Computed properties of Pd4Al7In (P-43m)

Pd4Al7In was modelled from PdAl2 (Fm-3m) by replacing 12.5% of the Al by In in an ordered pattern.

Structure relaxed by r2SCAN in the program VASP. Relaxed separately: the machine-learned potential PET-OMAD-S.

Computing times, on virtual CPUs of a shared AMD EPYC server
Method | k-points | One run
r2SCAN (VASP) | 6×6×6 | 4.2 min on 1 CPU
TPSS (VASP) | 6×6×6 | 5.6 min on 1 CPU
TM (VASP) | 6×6×6 | 83 s on 6 CPUs
PET-OMAD-S | n/a | under 1 s on 1 CPU
One run is the wall time to compute the 12-atom cell from scratch, at fixed geometry with those k-points, plus any analysis of its bands, orbitals and charges, which differs between methods.

r2SCAN: This metal's shear constants change too much with the k-mesh or smearing to give. The thermal expansion is from quasi-harmonic theory to first order, for the perfect crystal. Against 74 measured crystals, r2SCAN's mean coefficient was typically 10% off, and one time in ten 30% or more. PBEsol's was no worse, at 9% and 21%. The phonons were computed in supercells, with k-meshes of their own and a smearing of 0.3 eV. The learned potential's expansion is only a rough guide: typically 10% off PBEsol's, and at times a third or more. A metal's electrons add a small part, which the learned potential leaves out. The heat capacity is that of harmonic phonons and any free electrons at the static lattice, with the work of expansion. Against 65 measured crystals, the heat capacity in r2SCAN or PBEsol was typically 1.5% off, and one time in ten 5% or more.

Property | r2SCAN | PET-OMAD-S
Formation energy (eV/atom) | −0.593 | −0.556
Volume per atom (Å³) | 17.73 | 17.54
Mean linear thermal expansion coefficient at 300 K (10⁻⁶/K) | 10.1 | 13.1
Heat capacity at constant pressure at 300 K (J/(K·mol of atoms)) | 23.6 | 23.5

It has no band gap in r2SCAN, and the states at the Fermi level are mainly Pd p, Pd d and Al p.

At 0 K, r2SCAN finds no imaginary vibration at the zone centre. Its r2SCAN energy of mixing from PdAl2 and PdIn2 in the Fm-3m structure is +24 meV/atom.

The crystal is cubic (P-43m). Its primitive cell in JSON:
{"lattice_angstrom": [[0.0, 0.0, -5.9704], [5.9704, 0.0, 0.0], [0.0, -5.9704, 0.0]], "species": ["In", "Al", "Al", "Al", "Al", "Al", "Al", "Al", "Pd", "Pd", "Pd", "Pd"], "fractional": [[0.75, 0.25, 0.75], [0.75, 0.75, 0.25], [0.25, 0.25, 0.25], [0.25, 0.75, 0.75], [0.25, 0.75, 0.25], [0.25, 0.25, 0.75], [0.75, 0.75, 0.75], [0.75, 0.25, 0.25], [0.0085, 0.9915, 0.0085], [0.0085, 0.5085, 0.4915], [0.4915, 0.9915, 0.4915], [0.4915, 0.5085, 0.0085]]}